Relaxed structures: MgCdZnO3

Films of MgCdZnO3 with (100) faces were cut to different thicknesses. Each has the bulk's composition, and bare surfaces. Indices refer to the conventional cell of the ordered crystal (P21/m). On the hexagonal axes of the simpler crystal in which Mg and Cd aren't told apart, (100) is of the type {10-10}. The in-plane lattice was held at the bulk's, and all atoms relaxed.

The (100) surface of MgCdZnO3 (P21/m), 5.5 Å film, relaxed in r2SCAN (VASP):
12
Lattice="3.0895 0 0 0 7.6043 0 0 0 17.5956" pbc="T T F"
Cd 2.317 3.511 6.281
O 2.317 1.675 7.41
Zn 0.772 0.244 7.556
O 0.772 4.196 7.693
O 2.317 6.73 7.739
Mg 2.317 5.082 8.735
Mg 0.772 2.514 8.861
O 0.772 0.866 9.857
O 2.317 3.4 9.903
Zn 2.317 7.353 10.04
O 0.772 5.922 10.185
Cd 0.772 4.086 11.315

The (100) surface of MgCdZnO3 (P21/m), 5.5 Å film, relaxed in PBEsol (VASP):
12
Lattice="3.0915 0 0 0 7.5989 0 0 0 17.5956" pbc="T T F"
Cd 2.319 3.5 6.287
O 2.319 1.661 7.406
Zn 0.773 0.237 7.553
O 0.773 4.193 7.689
O 2.319 6.723 7.719
Mg 2.319 5.083 8.735
Mg 0.773 2.508 8.861
O 0.773 0.868 9.877
O 2.319 3.398 9.907
Zn 2.319 7.354 10.042
O 0.773 5.93 10.189
Cd 0.773 4.091 11.308

The (100) surface of MgCdZnO3 (P21/m), 11.0 Å film, relaxed in r2SCAN (VASP):
24
Lattice="3.0895 0 0 0 7.6043 0 0 0 23.0784" pbc="T T F"
Cd 2.317 2.783 6.524
O 2.317 6.6 6.81
Zn 0.772 7.53 7.439
O 0.772 3.917 7.585
O 2.317 1.357 8.259
Mg 2.317 5.196 8.266
Mg 0.772 2.554 9.206
O 0.772 6.388 9.273
O 2.317 3.748 9.974
Zn 2.317 0.033 10.066
O 0.772 1.18 10.822
Cd 0.772 5.091 11.111
Cd 2.317 2.498 11.967
O 2.317 6.409 12.256
Zn 0.772 7.555 13.012
O 0.772 3.841 13.104
O 2.317 1.2 13.805
Mg 2.317 5.034 13.873
Mg 0.772 2.392 14.812
O 0.772 6.231 14.82
O 2.317 3.672 15.493
Zn 2.317 0.058 15.639
O 0.772 0.989 16.269
Cd 0.772 4.805 16.554

The (100) surface of MgCdZnO3 (P21/m), 11.0 Å film, relaxed in PBEsol (VASP):
24
Lattice="3.0915 0 0 0 7.5989 0 0 0 23.0784" pbc="T T F"
Cd 2.319 2.734 6.557
O 2.319 6.6 6.812
Zn 0.773 7.518 7.457
O 0.773 3.89 7.588
O 2.319 1.326 8.294
Mg 2.319 5.181 8.262
Mg 0.773 2.523 9.226
O 0.773 6.368 9.283
O 2.319 3.729 9.98
Zn 2.319 7.592 10.113
O 0.773 1.156 10.862
Cd 0.773 5.071 11.108
Cd 2.319 2.512 11.97
O 2.319 6.428 12.217
Zn 0.773 7.59 12.965
O 0.773 3.854 13.098
O 2.319 1.215 13.795
Mg 2.319 5.06 13.853
Mg 0.773 2.402 14.817
O 0.773 6.257 14.784
O 2.319 3.694 15.491
Zn 2.319 0.065 15.622
O 0.773 0.984 16.266
Cd 0.773 4.849 16.522

The (100) surface of MgCdZnO3 (P21/m), 16.4 Å film, relaxed in r2SCAN (VASP):
36
Lattice="3.0895 0 0 0 7.6043 0 0 0 28.5612" pbc="T T F"
Cd 2.317 2.788 6.506
O 2.317 6.618 6.777
Zn 0.772 7.544 7.415
O 0.772 3.928 7.56
O 2.317 1.367 8.246
Mg 2.317 5.212 8.232
Mg 0.772 2.56 9.182
O 0.772 6.405 9.24
O 2.317 3.756 9.951
Zn 2.317 0.026 10.075
O 0.772 1.2 10.823
Cd 0.772 5.104 11.074
Cd 2.317 2.518 11.942
O 2.317 6.457 12.173
Zn 0.772 7.579 12.966
O 0.772 3.884 13.071
O 2.317 1.248 13.841
Mg 2.317 5.084 13.86
Mg 0.772 2.497 14.702
O 0.772 6.333 14.72
O 2.317 3.697 15.49
Zn 2.317 0.002 15.595
O 0.772 1.124 16.388
Cd 0.772 5.063 16.619
Cd 2.317 2.477 17.487
O 2.317 6.38 17.738
Zn 0.772 7.555 18.486
O 0.772 3.825 18.611
O 2.317 1.176 19.321
Mg 2.317 5.021 19.379
Mg 0.772 2.368 20.329
O 0.772 6.213 20.315
O 2.317 3.653 21.001
Zn 2.317 0.037 21.146
O 0.772 0.963 21.784
Cd 0.772 4.793 22.055

The (100) surface of MgCdZnO3 (P21/m), 16.4 Å film, relaxed in PBEsol (VASP):
36
Lattice="3.0915 0 0 0 7.5989 0 0 0 28.5612" pbc="T T F"
Cd 2.319 2.729 6.552
O 2.319 6.612 6.798
Zn 0.773 7.526 7.452
O 0.773 3.893 7.575
Mg 2.319 5.189 8.244
O 2.319 1.33 8.296
Mg 0.773 2.527 9.217
O 0.773 6.378 9.266
O 2.319 3.734 9.969
Zn 2.319 7.584 10.126
O 0.773 1.173 10.87
Cd 0.773 5.077 11.087
Cd 2.319 2.512 11.959
O 2.319 6.452 12.164
Zn 0.773 7.587 12.958
O 0.773 3.879 13.077
O 2.319 1.24 13.849
Mg 2.319 5.091 13.854
Mg 0.773 2.485 14.707
O 0.773 6.336 14.712
O 2.319 3.697 15.485
Zn 2.319 7.588 15.603
O 0.773 1.123 16.397
Cd 0.773 5.063 16.602
Cd 2.319 2.499 17.474
O 2.319 6.402 17.692
Zn 0.773 7.59 18.436
O 0.773 3.842 18.592
O 2.319 1.197 19.295
Mg 2.319 5.049 19.345
Mg 0.773 2.386 20.317
O 0.773 6.245 20.265
O 2.319 3.682 20.986
Zn 2.319 0.05 21.109
O 0.773 0.964 21.763
Cd 0.773 4.846 22.009
